Relaxed structures: SnGeSb4Te8

Sheets with different numbers of (001) layers were taken from layered SnGeSb4Te8, stacked as in the bulk. Indices refer to the conventional cell of the ordered crystal (P2/m). On the hexagonal axes of the simpler crystal in which Ge and Sn aren't told apart, (001) is of the type {0001}. Each sheet stands free in vacuum, and its atoms and in-plane lattice relaxed.

SnGeSb4Te8 (P2/m), relaxed in rev-vdW-DF2 (Quantum ESPRESSO):
{"group": "P2/m", "cell": {"a": 7.529, "b": 4.331, "c": 13.996, "beta": 100.27}, "sites": [["Ge", "1a", 0, 0, 0], ["Sb", "2m", 0.4223, 0, 0.2738], ["Sb", "2n", 0.0728, 0.5, 0.7233], ["Sn", "1e", 0.5, 0.5, 0], ["Te", "2m", 0.1367, 0, 0.3998], ["Te", "2m", 0.2788, 0, 0.8675], ["Te", "2n", 0.1986, 0.5, 0.1276], ["Te", "2n", 0.3713, 0.5, 0.6038]]}

A sheet of SnGeSb4Te8 (P2/m), 1 layer, relaxed in rev-vdW-DF2 (Quantum ESPRESSO):
14
Lattice="7.4772 0 0 0 4.3063 0 0 0 24.0178" pbc="T T F"
Te 7.438 0 6.479
Te 3.764 2.153 6.52
Sb 4.993 0 8.207
Sb 1.226 2.153 8.162
Te 2.416 0 10.174
Te 6.311 2.153 10.239
Ge 0 0 12.009
Sn 3.739 2.153 12.009
Te 5.062 0 13.844
Te 1.167 2.153 13.779
Sb 2.485 0 15.811
Sb 6.251 2.153 15.856
Te 0.039 0 17.539
Te 3.713 2.153 17.498

A sheet of SnGeSb4Te8 (P2/m), 2 layers, relaxed in rev-vdW-DF2 (Quantum ESPRESSO):
28
Lattice="7.4983 0 0 0 4.3188 0 0 0 37.7615" pbc="T T F"
Te 7.454 0 6.455
Te 3.768 2.159 6.495
Sb 1.214 2.159 8.134
Sb 4.992 0 8.171
Te 2.419 0 10.136
Te 6.323 2.159 10.206
Ge 7.479 0 11.955
Sn 3.729 2.159 11.966
Te 1.169 2.159 13.736
Te 5.075 0 13.796
Sb 2.48 0 15.752
Sb 6.256 2.159 15.796
Te 0.028 0 17.497
Te 3.726 2.159 17.452
Te 5.005 0 20.264
Te 1.307 2.159 20.31
Sb 2.553 0 22.01
Sb 6.275 2.159 21.965
Te 7.456 0 23.965
Te 3.864 2.159 24.025
Ge 5.052 0 25.806
Sn 1.304 2.159 25.795
Te 2.614 0 27.625
Te 6.208 2.159 27.556
Sb 0.041 0 29.59
Sb 3.819 2.159 29.627
Te 5.077 0 31.306
Te 1.265 2.159 31.266
